Computed properties of PbCd2SeTe2 (I4/mmm)

PbCd2SeTe2 was derived from SnGe2SeTe2 (I4/mmm; itself made from GeTe by substitution) by replacing Sn by Pb, then replacing Ge by Cd.

How was it computed?
Structure relaxed by r2SCAN in our DFT code. Relaxed separately: PBEsol (our DFT code) and the machine-learned potential MACE-MPA-0.

Computing times, on virtual CPUs of a shared AMD EPYC server
Method | k-points | One run
r2SCAN (our DFT code) | 9×9×9 | 80 s on 1 CPU
r2SCAN (VASP) | 9×9×9 | not given
PBEsol (our DFT code) | 9×9×9 | 50 s on 1 CPU
HLE17 (VASP) | 9×9×9 | not given
MACE-MPA-0 | n/a | under 1 s on 1 CPU
One run is the wall time to compute the 6-atom cell from scratch, at fixed geometry with those k-points, plus any analysis of its bands, orbitals and charges, which differs between methods.

A machine-learned potential finds that this structure, once disturbed, distorts and gains at least 70 meV per atom. The density of states is a broadened average over interpolated bands, and can be 20% or more from the value at the Fermi level itself.

What does the calculation predict?
Formation energy (eV/atom): r2SCAN gives −0.488, PBEsol gives −0.346, MACE-MPA-0 gives −0.388
Volume per atom (Å³): r2SCAN gives 28.47, PBEsol gives 27.35, MACE-MPA-0 gives 29.30
Bulk modulus (GPa): PBEsol gives 55, MACE-MPA-0 gives 43
Density of states at E_F (states/eV per atom): r2SCAN gives 0.24, PBEsol gives 0.32
Shear modulus (GPa): PBEsol gives 25, MACE-MPA-0 gives 19
Debye temperature from elasticity (K): PBEsol gives 198, MACE-MPA-0 gives 175
Highest phonon at Γ (cm⁻¹): PBEsol gives 120, MACE-MPA-0 gives 103

It has no band gap in r2SCAN.

What is known of its stability?
At 0 K, PBEsol finds no imaginary vibration at the zone centre, though MACE-MPA-0 finds it unstable, with imaginary vibration in a supercell of 24 atoms (down to 29i cm⁻¹).

Where are the atoms?
The crystal is tetragonal, I4/mmm (No. 139), with a = 4.318 Å, c = 18.325 Å. Its sites are Cd 4e (0, 0, 0.3407); Se 2b (0, 0, 1/2); Pb 2a (0, 0, 0); Te 4e (0, 0, 0.1724).